Relaxed structures: TiWMo2Si8

One point defect at a time was put into TiWMo2Si8: Si vacancy (next to 1 Mo, 5 Si and 4 Ti); Ti vacancy; W vacancy. The perfect cell has 48 atoms. Its lattice was held, and the atoms relaxed.

A neutral Si vacancy (next to 1 Mo, 5 Si and 4 Ti) in TiWMo2Si8 (P4/mmm), 48-atom cell, relaxed in r2SCAN:
{"group": "I4mm", "cell": {"a": 6.393, "c": 31.747}, "sites": [["Mo", "2a", 0, 0, 0.1232], ["Mo", "2a", 0, 0, 0.3777], ["Mo", "2a", 0, 0, 0.6232], ["Mo", "2a", 0, 0, 0.8766], ["Mo", "4b", 0, 0.5, 0.1234], ["Mo", "4b", 0, 0.5, 0.3775], ["Si", "2a", 0, 0, 0.0409], ["Si", "2a", 0, 0, 0.2047], ["Si", "2a", 0, 0, 0.4583], ["Si", "2a", 0, 0, 0.5408], ["Si", "2a", 0, 0, 0.7059], ["Si", "2a", 0, 0, 0.7937], ["Si", "2a", 0, 0, 0.9588], ["Si", "4b", 0, 0.5, 0.0409], ["Si", "4b", 0, 0.5, 0.2059], ["Si", "4b", 0, 0.5, 0.2943], ["Si", "4b", 0, 0.5, 0.459], ["Si", "8c", 0.2489, 0.2489, 0.3348], ["Si", "8c", 0.2495, 0.2495, 0.417], ["Si", "8c", 0.2499, 0.2499, 0.0829], ["Si", "8c", 0.25, 0.25, 0.1652], ["Ti", "8c", 0.2452, 0.2452, 0.2503], ["W", "8c", 0.2499, 0.2499, 0.0002]]}

A neutral Si vacancy (next to 1 Mo, 5 Si and 4 Ti) in TiWMo2Si8 (P4/mmm), 48-atom cell, relaxed in PBEsol:
{"group": "I4mm", "cell": {"a": 6.372, "c": 31.736}, "sites": [["Mo", "2a", 0, 0, 0.1234], ["Mo", "2a", 0, 0, 0.3777], ["Mo", "2a", 0, 0, 0.6234], ["Mo", "2a", 0, 0, 0.8763], ["Mo", "4b", 0, 0.5, 0.1236], ["Mo", "4b", 0, 0.5, 0.3773], ["Si", "2a", 0, 0, 0.0411], ["Si", "2a", 0, 0, 0.2048], ["Si", "2a", 0, 0, 0.4582], ["Si", "2a", 0, 0, 0.541], ["Si", "2a", 0, 0, 0.7066], ["Si", "2a", 0, 0, 0.7933], ["Si", "2a", 0, 0, 0.9586], ["Si", "4b", 0, 0.5, 0.0411], ["Si", "4b", 0, 0.5, 0.2064], ["Si", "4b", 0, 0.5, 0.2938], ["Si", "4b", 0, 0.5, 0.4589], ["Si", "8c", 0.2476, 0.2476, 0.3343], ["Si", "8c", 0.2498, 0.2498, 0.6654], ["Si", "8c", 0.2499, 0.2499, 0.4168], ["Si", "8c", 0.2499, 0.2499, 0.083], ["Ti", "8c", 0.2444, 0.2444, 0.2503], ["W", "8c", 0.2499, 0.2499, 0.0002]]}

A neutral Ti vacancy in TiWMo2Si8 (P4/mmm), 48-atom cell, relaxed in r2SCAN:
{"group": "I4/mmm", "cell": {"a": 6.393, "c": 31.747}, "sites": [["Mo", "16m", 0.2491, 0.2491, 0.3736], ["Si", "4e", 0, 0, 0.0839], ["Si", "4e", 0, 0, 0.1665], ["Si", "4e", 0, 0, 0.3329], ["Si", "4e", 0, 0, 0.4142], ["Si", "8g", 0, 0.5, 0.084], ["Si", "8g", 0, 0.5, 0.1669], ["Si", "16m", 0.2457, 0.2457, 0.4572], ["Si", "16m", 0.2495, 0.2495, 0.2089], ["Ti", "2a", 0, 0, 0], ["Ti", "4c", 0, 0.5, 0], ["W", "4d", 0, 0.5, 0.25], ["W", "4e", 0, 0, 0.2502]]}

A neutral Ti vacancy in TiWMo2Si8 (P4/mmm), 48-atom cell, relaxed in PBEsol:
{"group": "I4/mmm", "cell": {"a": 6.372, "c": 31.736}, "sites": [["Mo", "16m", 0.2492, 0.2492, 0.3737], ["Si", "4e", 0, 0, 0.0836], ["Si", "4e", 0, 0, 0.1663], ["Si", "4e", 0, 0, 0.333], ["Si", "4e", 0, 0, 0.4143], ["Si", "8g", 0, 0.5, 0.0837], ["Si", "8g", 0, 0.5, 0.1667], ["Si", "16m", 0.2448, 0.2448, 0.4576], ["Si", "16m", 0.2494, 0.2494, 0.2087], ["Ti", "2a", 0, 0, 0], ["Ti", "4c", 0, 0.5, 0], ["W", "4d", 0, 0.5, 0.25], ["W", "4e", 0, 0, 0.2503]]}

A neutral W vacancy in TiWMo2Si8 (P4/mmm), 48-atom cell, relaxed in r2SCAN:
{"group": "I4/mmm", "cell": {"a": 6.393, "c": 31.747}, "sites": [["Mo", "16m", 0.2497, 0.2497, 0.1231], ["Si", "4e", 0, 0, 0.0835], ["Si", "4e", 0, 0, 0.1648], ["Si", "4e", 0, 0, 0.3352], ["Si", "4e", 0, 0, 0.418], ["Si", "8g", 0, 0.5, 0.0826], ["Si", "8g", 0, 0.5, 0.1653], ["Si", "16m", 0.2451, 0.2451, 0.0399], ["Si", "16m", 0.2494, 0.2494, 0.2939], ["Ti", "4d", 0, 0.5, 0.25], ["Ti", "4e", 0, 0, 0.2496], ["W", "2b", 0, 0, 0.5], ["W", "4c", 0, 0.5, 0]]}

A neutral W vacancy in TiWMo2Si8 (P4/mmm), 48-atom cell, relaxed in PBEsol:
{"group": "I4/mmm", "cell": {"a": 6.372, "c": 31.736}, "sites": [["Mo", "16m", 0.2497, 0.2497, 0.3767], ["Si", "4e", 0, 0, 0.082], ["Si", "4e", 0, 0, 0.165], ["Si", "4e", 0, 0, 0.3349], ["Si", "4e", 0, 0, 0.4163], ["Si", "8g", 0, 0.5, 0.0827], ["Si", "8g", 0, 0.5, 0.1655], ["Si", "16m", 0.2444, 0.2444, 0.46], ["Si", "16m", 0.2494, 0.2494, 0.2065], ["Ti", "4d", 0, 0.5, 0.25], ["Ti", "4e", 0, 0, 0.2504], ["W", "2a", 0, 0, 0], ["W", "4c", 0, 0.5, 0]]}
